Relaxed structures: In3GaAs4

In In3GaAs4, one As atom in 16 (site 4 of 4) was replaced by P, S or Sn. All runs used one cell of 32 atoms, in which the atoms and the lattice relaxed.

In3GaAs4 (Pm), relaxed in r2SCAN:
{"group": "Pm", "cell": {"a": 6.963, "b": 4.225, "c": 7.339, "beta": 90.0}, "sites": [["As", "1a", 0.1445, 0, 0.6681], ["As", "1a", 0.6202, 0, 0.3492], ["As", "1b", 0.1208, 0.5, 0.1646], ["As", "1b", 0.6159, 0.5, 0.819], ["Ga", "1a", 0.4999, 0, 0.6662], ["In", "1a", 0.9995, 0, 0.3387], ["In", "1b", 0.4993, 0.5, 0.1663], ["In", "1b", 0.9979, 0.5, 0.8279]]}

In3GaAs4 (Pm), relaxed in PBEsol:
{"group": "Pm", "cell": {"a": 6.943, "b": 4.21, "c": 7.319, "beta": 90.02}, "sites": [["As", "1a", 0.1443, 0, 0.6684], ["As", "1a", 0.6204, 0, 0.349], ["As", "1b", 0.121, 0.5, 0.1644], ["As", "1b", 0.6157, 0.5, 0.819], ["Ga", "1a", 0.5001, 0, 0.6663], ["In", "1a", 0.9996, 0, 0.3391], ["In", "1b", 0.4996, 0.5, 0.1659], ["In", "1b", 0.9972, 0.5, 0.828]]}

P substituting for As (site 4 of 4) in In3GaAs4 (Pm), 1 in 16, relaxed in r2SCAN:
32
Lattice="-6.951 0 -7.3213 6.9479 0 -7.3184 -6.9494 -8.4343 -0.0015" pbc="T T T"
As -6.094 -6.334 -13.431
In -0.017 0 -12.16
As -2.642 -4.217 -12.087
Ga -3.471 -4.21 -9.757
Ga -3.487 0 -9.766
As 1.022 0 -9.762
Ga 3.498 0 -9.825
As -5.943 -4.215 -9.749
As 1.007 -4.219 -9.747
As -2.669 -6.332 -8.66
As -9.62 -6.339 -8.632
In -6.961 -6.331 -8.589
In -0.012 -6.325 -8.573
In -6.962 -2.109 -8.574
As -2.67 -2.096 -8.631
In -0.012 -2.103 -8.587
In -10.405 -6.369 -6.068
As -6.132 -6.335 -6.112
In -3.497 -6.329 -6.114
As -6.092 -2.1 -6.111
In -3.456 -2.065 -6.067
As 0.817 -2.099 -6.111
In 3.452 -2.106 -6.112
In -6.949 -4.21 -4.843
As -2.641 -4.218 -4.767
In 0 -4.224 -4.841
P -2.643 0 -4.76
In -0.07 0 -4.835
As 4.3 0 -4.767
Ga -3.47 -4.224 -2.437
As 0.989 0 -2.439
As -2.667 -2.103 -1.34

P substituting for As (site 4 of 4) in In3GaAs4 (Pm), 1 in 16, relaxed in PBEsol:
32
Lattice="-6.9291 0 -7.2998 6.9286 0 -7.2993 -6.9288 -8.4042 -0.0002" pbc="T T T"
As -6.07 -6.312 -13.393
As -2.631 -4.2 -12.055
In -0.016 0 -12.123
Ga 3.493 0 -9.8
As -5.925 -4.2 -9.719
Ga -3.457 -4.194 -9.728
As 1.004 -4.204 -9.719
Ga -3.475 0 -9.738
As 1.022 0 -9.733
As -9.591 -6.317 -8.605
In -6.943 -6.309 -8.564
As -2.661 -6.31 -8.636
As -2.662 -2.087 -8.605
In -0.014 -2.095 -8.563
In -0.016 -6.303 -8.546
In -6.944 -2.101 -8.547
In -10.369 -6.348 -6.051
As -6.113 -6.313 -6.095
In -3.485 -6.307 -6.101
As -6.069 -2.092 -6.094
In -3.44 -2.057 -6.051
As 0.816 -2.091 -6.095
In 3.443 -2.097 -6.1
In -6.928 -4.194 -4.826
As -2.631 -4.204 -4.755
In 0.001 -4.21 -4.826
In -0.072 0 -4.82
As 4.288 0 -4.756
P -2.633 0 -4.749
Ga -3.456 -4.21 -2.429
As 0.984 0 -2.431
As -2.661 -2.095 -1.336

S substituting for As (site 4 of 4) in In3GaAs4 (Pm), 1 in 16, relaxed in r2SCAN:
32
Lattice="-6.9353 0 -7.3661 6.9244 0 -7.3557 -6.9299 -8.5004 -0.0052" pbc="T T T"
As -6.087 -6.394 -13.497
In -0.039 0 -12.221
As -2.645 -4.261 -12.148
As -5.935 -4.25 -9.801
Ga -3.46 -4.244 -9.805
As 0.995 -4.25 -9.796
Ga -3.493 0 -9.834
As 1.017 0 -9.825
Ga 3.494 0 -9.778
As -9.6 -6.403 -8.724
In -6.942 -6.386 -8.657
As -2.67 -6.363 -8.701
As -2.67 -2.098 -8.719
In -0.013 -2.115 -8.652
In -0.017 -6.359 -8.609
In -6.947 -2.141 -8.614
In -10.375 -6.366 -6.166
As -6.138 -6.367 -6.16
In -3.446 -2.134 -6.161
As 0.792 -2.133 -6.155
In -3.488 -6.368 -6.144
As -6.082 -2.106 -6.136
In 3.442 -2.132 -6.138
In 0.002 -4.266 -4.858
In -6.928 -4.235 -4.863
In 0.022 0 -4.869
As -2.64 -4.239 -4.787
S -2.635 0 -4.777
As 4.261 0 -4.8
Ga -3.454 -4.256 -2.444
As 0.956 0 -2.429
As -2.665 -2.137 -1.34

S substituting for As (site 4 of 4) in In3GaAs4 (Pm), 1 in 16, relaxed in PBEsol:
32
Lattice="-6.912 0 -7.3317 6.9026 0 -7.3228 -6.9073 -8.465 -0.0045" pbc="T T T"
As -6.059 -6.37 -13.434
In -0.041 0 -12.165
As -2.632 -4.237 -12.093
As -5.915 -4.232 -9.753
Ga -3.447 -4.224 -9.758
Ga -3.487 0 -9.79
As 1.015 0 -9.78
As 0.992 -4.233 -9.749
Ga 3.487 0 -9.741
As -9.567 -6.378 -8.684
As -2.66 -6.337 -8.66
As -2.659 -2.087 -8.679
In -6.921 -6.36 -8.62
In -0.019 -6.331 -8.566
In -6.926 -2.134 -8.571
In -0.014 -2.105 -8.616
In -10.333 -6.342 -6.132
As -6.121 -6.339 -6.134
In -3.482 -6.343 -6.118
As -6.055 -2.095 -6.107
In -3.426 -2.123 -6.128
As 0.786 -2.126 -6.129
In 3.425 -2.122 -6.113
In 0.005 -4.252 -4.836
In -6.902 -4.213 -4.841
As -2.627 -4.228 -4.766
S -2.623 0 -4.755
In 0.017 0 -4.846
As 4.246 0 -4.782
Ga -3.443 -4.241 -2.431
As 0.948 0 -2.414
As -2.656 -2.128 -1.333

Sn substituting for As (site 4 of 4) in In3GaAs4 (Pm), 1 in 16, relaxed in r2SCAN:
32
Lattice="-7.0246 0 -7.4055 7.0228 0 -7.4038 -7.0237 -8.418 -0.0008" pbc="T T T"
As -6.234 -6.286 -13.616
In 0.012 0 -12.282
As -2.665 -4.273 -12.215
As -6.014 -4.212 -9.872
Ga -3.529 -4.243 -9.895
As 1.01 -4.206 -9.871
Ga -3.475 0 -9.871
As 0.962 0 -9.82
Ga 3.438 0 -9.776
As -9.717 -6.271 -8.785
As -2.693 -2.147 -8.785
As -2.704 -6.309 -8.703
In -0.033 -6.328 -8.703
In -7.057 -2.09 -8.704
In -7.055 -6.295 -8.644
In -0.031 -2.123 -8.643
In -10.627 -6.291 -6.286
In -3.604 -2.127 -6.285
As -6.099 -6.302 -6.197
In -3.467 -6.28 -6.152
As -6.233 -2.132 -6.211
As 0.925 -2.116 -6.196
In 3.556 -2.138 -6.151
In -7.041 -4.245 -4.886
In -0.018 -4.173 -4.885
In 0.095 0 -4.888
As -2.664 -4.145 -4.81
Sn -2.639 0 -4.785
As 4.382 0 -4.806
Ga -3.528 -4.175 -2.49
As 1.081 0 -2.45
As -2.703 -2.109 -1.299

Sn substituting for As (site 4 of 4) in In3GaAs4 (Pm), 1 in 16, relaxed in PBEsol:
32
Lattice="-7.0011 0 -7.3801 7.0018 0 -7.3808 -7.0015 -8.3874 0.0003" pbc="T T T"
As -6.213 -6.262 -13.572
As -2.655 -4.266 -12.176
In 0.014 0 -12.242
Ga -3.516 -4.23 -9.86
As -5.996 -4.197 -9.837
As 1.005 -4.191 -9.837
Ga -3.456 0 -9.836
As 0.957 0 -9.788
Ga 3.427 0 -9.738
As -9.685 -6.247 -8.755
As -2.684 -2.14 -8.756
As -2.694 -6.288 -8.674
In -0.036 -6.306 -8.676
In -7.037 -2.081 -8.676
In -7.036 -6.271 -8.613
In -0.034 -2.116 -8.614
In -10.594 -6.272 -6.267
In -3.592 -2.115 -6.268
As -6.073 -6.28 -6.178
As -6.213 -2.126 -6.192
As 0.929 -2.108 -6.178
In -3.447 -6.253 -6.131
In 3.555 -2.134 -6.131
In -7.02 -4.232 -4.868
In -0.019 -4.155 -4.868
In 0.101 0 -4.873
As -2.656 -4.121 -4.795
Sn -2.628 0 -4.766
As 4.369 0 -4.792
Ga -3.516 -4.157 -2.48
As 1.077 0 -2.442
As -2.694 -2.099 -1.293
